Relaxed structures: Nb3MoSe8

Biaxial strain was applied to Nb3MoSe8 in the (010) plane. Positive strain is tensile. Indices refer to the conventional cell of the ordered crystal (Pmm2). On the hexagonal axes of the simpler crystal in which Mo and Nb aren't told apart, (010) is of the type {0001}. The atoms and the rest of the lattice relaxed, so that the only stress is the imposed one.

Nb3MoSe8 (Pmm2), -3% biaxial strain in the (010) plane, relaxed in rev-vdW-DF2 (VASP):
{"group": "Pmm2", "cell": {"a": 3.314, "b": 13.03, "c": 5.745}, "sites": [["Mo", "1c", 0.5, 0, 0.8384], ["Nb", "1a", 0, 0, 0.3263], ["Nb", "1b", 0, 0.5, 0.6676], ["Nb", "1d", 0.5, 0.5, 0.1672], ["Se", "2g", 0, 0.1285, 0.6692], ["Se", "2g", 0, 0.3668, 0.3342], ["Se", "2h", 0.5, 0.133, 0.1626], ["Se", "2h", 0.5, 0.3666, 0.8343]]}

Nb3MoSe8 (Pmm2), -1.5% biaxial strain in the (010) plane, relaxed in rev-vdW-DF2 (VASP):
{"group": "Pmm2", "cell": {"a": 3.365, "b": 12.94, "c": 5.834}, "sites": [["Mo", "1c", 0.5, 0, 0.8366], ["Nb", "1a", 0, 0, 0.327], ["Nb", "1b", 0, 0.5, 0.6694], ["Nb", "1d", 0.5, 0.5, 0.1665], ["Se", "2g", 0, 0.1283, 0.6693], ["Se", "2g", 0, 0.3679, 0.3348], ["Se", "2h", 0.5, 0.132, 0.1619], ["Se", "2h", 0.5, 0.3669, 0.8343]]}

Nb3MoSe8 (Pmm2), +1.5% biaxial strain in the (010) plane, relaxed in rev-vdW-DF2 (VASP):
{"group": "Pmm2", "cell": {"a": 3.468, "b": 12.681, "c": 6.011}, "sites": [["Mo", "1c", 0.5, 0, 0.8359], ["Nb", "1a", 0, 0, 0.3287], ["Nb", "1b", 0, 0.5, 0.667], ["Nb", "1d", 0.5, 0.5, 0.1679], ["Se", "2g", 0, 0.1279, 0.6708], ["Se", "2g", 0, 0.3681, 0.3341], ["Se", "2h", 0.5, 0.1307, 0.1617], ["Se", "2h", 0.5, 0.3681, 0.8337]]}

Nb3MoSe8 (Pmm2), +3% biaxial strain in the (010) plane, relaxed in rev-vdW-DF2 (VASP):
{"group": "Pmm2", "cell": {"a": 3.519, "b": 12.602, "c": 6.1}, "sites": [["Mo", "1c", 0.5, 0, 0.8359], ["Nb", "1a", 0, 0, 0.3286], ["Nb", "1b", 0, 0.5, 0.6662], ["Nb", "1d", 0.5, 0.5, 0.1686], ["Se", "2g", 0, 0.1272, 0.6711], ["Se", "2g", 0, 0.3685, 0.334], ["Se", "2h", 0.5, 0.13, 0.1613], ["Se", "2h", 0.5, 0.3689, 0.8338]]}

Nb3MoSe8 (Pmm2), +3% biaxial strain in the (010) plane, other dimensions held, relaxed in rev-vdW-DF2 (VASP):
{"group": "Pmm2", "cell": {"a": 3.519, "b": 12.795, "c": 6.1}, "sites": [["Mo", "1c", 0.5, 0, 0.8358], ["Nb", "1a", 0, 0, 0.3286], ["Nb", "1b", 0, 0.5, 0.6671], ["Nb", "1d", 0.5, 0.5, 0.1678], ["Se", "2g", 0, 0.1255, 0.6711], ["Se", "2g", 0, 0.3703, 0.3341], ["Se", "2h", 0.5, 0.1283, 0.1614], ["Se", "2h", 0.5, 0.3704, 0.8338]]}
